Relaxed structures: TiAu2Sn

One point defect at a time was put into TiAu2Sn: Ti vacancy; Au vacancy; Ti-on-Au antisite. The perfect cell has 32 atoms. Its lattice was held, and the atoms relaxed.

TiAu2Sn (P4/mmm), relaxed in r2SCAN:
{"group": "P4/mmm", "cell": {"a": 4.145, "c": 4.246}, "sites": [["Au", "2e", 0, 0.5, 0.5], ["Sn", "1c", 0.5, 0.5, 0], ["Ti", "1a", 0, 0, 0]]}

TiAu2Sn (P4/mmm), relaxed in PBEsol:
{"group": "P4/mmm", "cell": {"a": 4.113, "c": 4.218}, "sites": [["Au", "2e", 0, 0.5, 0.5], ["Sn", "1c", 0.5, 0.5, 0], ["Ti", "1a", 0, 0, 0]]}

TiAu2Sn (P4/mmm), relaxed in r2SCAN+D3(BJ)+SOC:
{"group": "P4/mmm", "cell": {"a": 4.122, "c": 4.186}, "sites": [["Au", "2e", 0, 0.5, 0.5], ["Sn", "1c", 0.5, 0.5, 0], ["Ti", "1a", 0, 0, 0]]}

A neutral Ti vacancy in TiAu2Sn (P4/mmm), 32-atom cell, relaxed in r2SCAN:
{"group": "I4/mmm", "cell": {"a": 11.725, "c": 8.491}, "sites": [["Au", "16k", 0.1241, 0.3759, 0.25], ["Au", "16m", 0.1258, 0.1258, 0.2533], ["Sn", "8i", 0, 0.2394, 0], ["Sn", "8j", 0, 0.2522, 0.5], ["Ti", "2b", 0, 0, 0.5], ["Ti", "4c", 0, 0.5, 0], ["Ti", "8h", 0.2498, 0.2498, 0]]}

A neutral Ti vacancy in TiAu2Sn (P4/mmm), 32-atom cell, relaxed in PBEsol:
{"group": "I4/mmm", "cell": {"a": 11.632, "c": 8.435}, "sites": [["Au", "16k", 0.1241, 0.3759, 0.25], ["Au", "16m", 0.1258, 0.1258, 0.2533], ["Sn", "8i", 0, 0.2391, 0], ["Sn", "8j", 0, 0.252, 0.5], ["Ti", "2b", 0, 0, 0.5], ["Ti", "4c", 0, 0.5, 0], ["Ti", "8h", 0.2499, 0.2499, 0.5]]}

A neutral Ti vacancy in TiAu2Sn (P4/mmm), 32-atom cell, relaxed in r2SCAN+D3(BJ)+SOC:
{"group": "I4/mmm", "cell": {"a": 11.659, "c": 8.371}, "sites": [["Au", "16k", 0.1243, 0.3757, 0.25], ["Au", "16m", 0.1254, 0.1254, 0.2527], ["Sn", "8i", 0, 0.2392, 0], ["Sn", "8j", 0, 0.2521, 0.5], ["Ti", "2b", 0, 0, 0.5], ["Ti", "4c", 0, 0.5, 0], ["Ti", "8h", 0.25, 0.25, 0]]}

A neutral Au vacancy in TiAu2Sn (P4/mmm), 32-atom cell, relaxed in r2SCAN:
{"group": "Fmmm", "cell": {"a": 8.491, "b": 16.582, "c": 16.582}, "sites": [["Au", "4a", 0, 0, 0], ["Au", "8c", 0, 0.25, 0.25], ["Au", "8h", 0, 0.2419, 0], ["Au", "8i", 0, 0, 0.2563], ["Au", "16m", 0, 0.1213, 0.1258], ["Au", "16m", 0, 0.1255, 0.3774], ["Sn", "16k", 0.25, 0.1259, 0.25], ["Sn", "16o", 0.2369, 0.1217, 0.5], ["Ti", "16j", 0.25, 0.25, 0.1235], ["Ti", "16n", 0.2491, 0, 0.375]]}

A neutral Au vacancy in TiAu2Sn (P4/mmm), 32-atom cell, relaxed in PBEsol:
{"group": "Fmmm", "cell": {"a": 8.435, "b": 16.451, "c": 16.451}, "sites": [["Au", "4a", 0, 0, 0], ["Au", "8c", 0, 0.25, 0.25], ["Au", "8h", 0, 0.2428, 0], ["Au", "8i", 0, 0, 0.2542], ["Au", "16m", 0, 0.1221, 0.1253], ["Au", "16m", 0, 0.1251, 0.3768], ["Sn", "16k", 0.25, 0.1259, 0.25], ["Sn", "16o", 0.2369, 0.1214, 0.5], ["Ti", "16j", 0.25, 0.25, 0.1234], ["Ti", "16n", 0.2489, 0, 0.3747]]}

A neutral Au vacancy in TiAu2Sn (P4/mmm), 32-atom cell, relaxed in r2SCAN+D3(BJ)+SOC:
{"group": "Fmmm", "cell": {"a": 8.371, "b": 16.489, "c": 16.489}, "sites": [["Au", "4a", 0, 0, 0], ["Au", "8c", 0, 0.25, 0.25], ["Au", "8h", 0, 0.2418, 0], ["Au", "8i", 0, 0, 0.2546], ["Au", "16m", 0, 0.1218, 0.1256], ["Au", "16m", 0, 0.1252, 0.3766], ["Sn", "16k", 0.25, 0.1258, 0.25], ["Sn", "16o", 0.2357, 0.1214, 0.5], ["Ti", "16j", 0.25, 0.25, 0.1233], ["Ti", "16n", 0.248, 0, 0.3754]]}

A neutral Ti-on-Au antisite in TiAu2Sn (P4/mmm), 32-atom cell, relaxed in r2SCAN:
{"group": "Fmmm", "cell": {"a": 8.491, "b": 16.582, "c": 16.582}, "sites": [["Au", "4a", 0, 0, 0], ["Au", "8c", 0, 0.25, 0.25], ["Au", "8h", 0, 0.2499, 0.5], ["Au", "8i", 0, 0, 0.2505], ["Au", "16m", 0, 0.1227, 0.3786], ["Au", "16m", 0, 0.1249, 0.1247], ["Sn", "16k", 0.25, 0.126, 0.25], ["Sn", "16o", 0.2478, 0.1248, 0], ["Ti", "4b", 0, 0, 0.5], ["Ti", "16j", 0.25, 0.25, 0.1249], ["Ti", "16n", 0.2494, 0, 0.3755]]}

A neutral Ti-on-Au antisite in TiAu2Sn (P4/mmm), 32-atom cell, relaxed in PBEsol:
{"group": "Fmmm", "cell": {"a": 8.435, "b": 16.451, "c": 16.451}, "sites": [["Au", "4a", 0, 0, 0], ["Au", "8c", 0, 0.25, 0.25], ["Au", "8h", 0, 0.2496, 0], ["Au", "8i", 0, 0, 0.2512], ["Au", "16m", 0, 0.1236, 0.3783], ["Au", "16m", 0, 0.1248, 0.1249], ["Sn", "16k", 0.25, 0.1257, 0.25], ["Sn", "16o", 0.2484, 0.1248, 0], ["Ti", "4b", 0, 0, 0.5], ["Ti", "16j", 0.25, 0.25, 0.1249], ["Ti", "16n", 0.2496, 0, 0.3756]]}

A neutral Ti-on-Au antisite in TiAu2Sn (P4/mmm), 32-atom cell, relaxed in r2SCAN+D3(BJ)+SOC:
{"group": "Fmmm", "cell": {"a": 8.371, "b": 16.489, "c": 16.489}, "sites": [["Au", "4a", 0, 0, 0], ["Au", "8c", 0, 0.25, 0.25], ["Au", "8h", 0, 0.2496, 0], ["Au", "8i", 0, 0, 0.2511], ["Au", "16m", 0, 0.1235, 0.3785], ["Au", "16m", 0, 0.1247, 0.1249], ["Sn", "16k", 0.25, 0.1257, 0.25], ["Sn", "16o", 0.248, 0.1248, 0], ["Ti", "4b", 0, 0, 0.5], ["Ti", "16j", 0.25, 0.25, 0.1249], ["Ti", "16n", 0.2497, 0, 0.3756]]}
